Crystal record: Zr2TaC2N (I4/mmm)

The starting structure is that of ZrC (Fm-3m), with 1/3 of the C replaced by N and 1/3 of the Zr replaced by Ta in one ordered arrangement.

Method
We optimised the atoms and lattice with plane-wave r2SCAN in VASP, keeping the symmetry. For comparison we relaxed it with PBEsol (VASP) and the machine-learned potential PET-MAD-S 1.6.

Computing times, on virtual CPUs of a shared Intel Xeon server
Method | k-points | One run
r2SCAN (VASP) | 12×12×12 | 89 s on 4 CPUs
PBEsol (VASP) | 12×12×12 | 1.8 min on 1 CPU
PET-MAD-S 1.6 | n/a | under 1 s on 1 CPU
One run is the wall time to compute the 6-atom cell from scratch, at fixed geometry with those k-points, plus any analysis of its bands, orbitals and charges, which differs between methods.

The formation energy's elemental references include diamond-cubic C. The density of states is a broadened average over interpolated bands, and can be 20% or more from the value at the Fermi level itself.

Structure
The crystal is tetragonal (I4/mmm). Its primitive cell in POSCAR format:
Zr2TaC2N
1.0
-3.2578 0 0
0 3.2578 0
-1.6289 -1.6289 -6.8669
C N Zr Ta
2 1 2 1
Direct
0.6596 0.3404 0.6807
0.3404 0.6596 0.3193
0 0 0
0.8339 0.1661 0.3322
0.1661 0.8339 0.6678
0.5 0.5 0

Properties
Property | r2SCAN | PBEsol | PET-MAD-S 1.6
Formation energy (eV/atom) | −1.139 | −1.071 | −1.146
Volume per atom (Å³) | 12.15 | 11.88 | 12.17
Bulk modulus (GPa) | n/a | n/a | 220
Density of states at E_F (states/eV per atom) | 0.27 | 0.28 | n/a

It has no band gap in r2SCAN, and the states at the Fermi level are mainly Zr d and Ta d.

Stability
At 0 K, PET-MAD-S 1.6 finds it unstable, with imaginary vibration in a supercell of 24 atoms (down to 82i cm⁻¹).